Crystal record: Ca4Ag4Te4I3Cl (Cm)

This crystal was derived from CaAgTeI (R-3m) by replacing 25% of the I by Cl in an ordered pattern.

Method
We optimised the atoms and lattice with plane-wave r2SCAN+D3(BJ) in VASP, keeping the symmetry. We then ran the hybrid HSE06+D3(BJ) (VASP) on the result. For comparison we relaxed it with rev-vdW-DF2 (VASP).

Computing times, on virtual CPUs of a shared Intel Xeon server
Method | k-points | One run
r2SCAN+D3(BJ) (VASP) | 6×4×6 | 3.9 min on 16 CPUs
rev-vdW-DF2 (VASP) | 6×4×6 | 2.5 min on 16 CPUs
HSE06+D3(BJ) (VASP) | 3×2×3 | 10 min on 16 CPUs
One run is the wall time to compute the 16-atom cell from scratch, at fixed geometry with those k-points, plus any analysis of its bands, orbitals and charges, which differs between methods.

Spin-orbit coupling is left out of the properties listed below, though the crystal holds I and Te. The formation energy's elemental references include the I2 molecule.

Properties
Method | Band gap (eV) | Formation energy (eV/atom) | Volume per atom (Å³) | Harmonic-mean electron mass (m_e)
r2SCAN+D3(BJ) | 2.36 | −1.341 | 31.33 | 0.324
HSE06+D3(BJ) | 2.73 | n/a | n/a | n/a
rev-vdW-DF2 | 1.77 | −1.202 | 31.34 | 0.261

In r2SCAN+D3(BJ) the gap is direct in this ordered cell; the valence edge is mainly Te p and Ag d; the conduction edge is mainly Te s and Ag s.

Stability
At 0 K, the machine-learned potential SevenNet-l3i5+D3(BJ) finds no imaginary vibration in a supercell of 32 atoms.

Structure
The crystal is monoclinic (Cm). Its primitive cell in fractional coordinates:
a, b, c = 4.503, 7.792, 14.53 Å; α, β, γ = 95.36°, 98.91°, 90°
Ca 0.1184 0.7037 0.2367
Ca 0.6175 0.2056 0.2349
Ca 0.8872 0.2849 0.7743
Ca 0.3837 0.8074 0.7673
Ag 0.2786 0.0969 0.5573
Ag 0.7802 0.5884 0.5604
Ag 0.7212 0.9078 0.4424
Ag 0.2249 0.4091 0.4498
Te 0.1795 0.0616 0.359
Te 0.6804 0.558 0.3609
Te 0.8203 0.9407 0.6405
Te 0.3241 0.4414 0.6482
Cl 0.4281 0.1421 0.8562
I 0.9435 0.653 0.887
I 0.5572 0.851 0.1145
I 0.0553 0.3482 0.1106